SrCuSnO4 (I4mm)

This crystal was built from CaCuZrO4 (I4mm; itself made from Gd2CuO4 by substitution) by replacing Zr by Sn, then replacing Ca by Sr.

PBEsol: plane-wave DFT (VASP), gave the structure
MACE-MPA-0: machine-learned potential, relaxed for itself

Computing times, on virtual CPUs of a shared server
Method | k-points | One run
PBEsol (VASP) | 9×9×9 | 3.4 min on 1 CPU
MACE-MPA-0 | n/a | under 1 s on 1 CPU
One run is the wall time to compute the 7-atom cell from scratch, at fixed geometry with those k-points, plus any analysis of its bands, orbitals and charges, which differs between methods.

A machine-learned potential finds that this structure, once disturbed, distorts and gains at least 92 meV per atom. The density of states is a broadened average over interpolated bands, and can be 20% or more from the value at the Fermi level itself. The orbitals' densities at the program's own Fermi level add up to more than the PBEsol density of states. Two such values in three are over 10% too low, and some by half.

The crystal is tetragonal (I4mm). Its primitive cell in POSCAR format:
SrCuSnO4
1.0
0 -3.7976 0
-3.7976 0 0
1.8988 -1.8988 -6.0743
O Sr Cu Sn
4 1 1 1
Direct
0.5132 0.9868 0.9737
0.0132 0.4868 0.9737
0.7291 0.7709 0.5418
0.2291 0.2709 0.5418
0.3552 0.6448 0.2895
0.0089 0.9911 0.9821
0.6513 0.3487 0.6975

At 0 K, MACE-MPA-0 finds it unstable, with imaginary vibration at the zone centre (down to 121i cm⁻¹).

Property | PBEsol | MACE-MPA-0
Formation energy (eV/atom) | −1.583 | −1.637
Volume per atom (Å³) | 12.51 | 12.97
Density of states at E_F (states/eV per atom) | 0.13 | n/a

It has no band gap in PBEsol, and the states at the Fermi level are mainly Cu d and O p.